Crystal record: Ir2Ag3Cu2 (C2/m)

Ir2Ag3Cu2 was modelled from Co2Ag3Cu2 (C2/m; itself made from Ag by substitution) by replacing Co by Ir.

Method
PBEsol: plane-wave DFT (VASP), gave the structure
MACE-MPA-0: machine-learned potential, relaxed for itself
r2SCAN: meta-GGA DFT (VASP), at the PBEsol geometry

Computing times, on virtual CPUs of a shared Intel Xeon server
Method | k-points | One run
PBEsol (VASP) | 10×10×6 | 1.7 min on 6 CPUs
r2SCAN (VASP) | 10×10×6 | 8.3 min on 6 CPUs
TM (VASP) | 10×10×6 | 7.6 min on 6 CPUs
MACE-MPA-0 | n/a | under 1 s on 1 CPU
One run is the wall time to compute the 7-atom cell from scratch, at fixed geometry with those k-points, plus any analysis of its bands, orbitals and charges, which differs between methods.

The density of states is a broadened average over interpolated bands, and can be 20% or more from the value at the Fermi level itself.

Properties
Property | Method and value
Formation energy (eV/atom) | PBEsol gives 0.328, MACE-MPA-0 gives 0.317
Volume per atom (Å³) | PBEsol gives 14.47, MACE-MPA-0 gives 15.32
Bulk modulus (GPa) | MACE-MPA-0 gives 127
Density of states at E_F (states/eV per atom) | PBEsol gives 0.96, r2SCAN gives 0.88

It has no band gap in PBEsol, and the states at the Fermi level are mainly Ir d.

Stability
At 0 K, MACE-MPA-0 finds no imaginary vibration in a supercell of 56 atoms. In PBEsol it is unstable against its elements.

Structure
{"space_group": "C2/m (No. 12)", "abc_angstrom": [8.635, 3.924, 6.028], "angles": [90, 97.3, 90], "sites": [["Ir", "4i", 0.0763, 0, 0.6871], ["Cu", "4i", 0.3628, 0, 0.5706], ["Ag", "4i", 0.2117, 0, 0.1549], ["Ag", "2b", 0, 0.5, 0]]}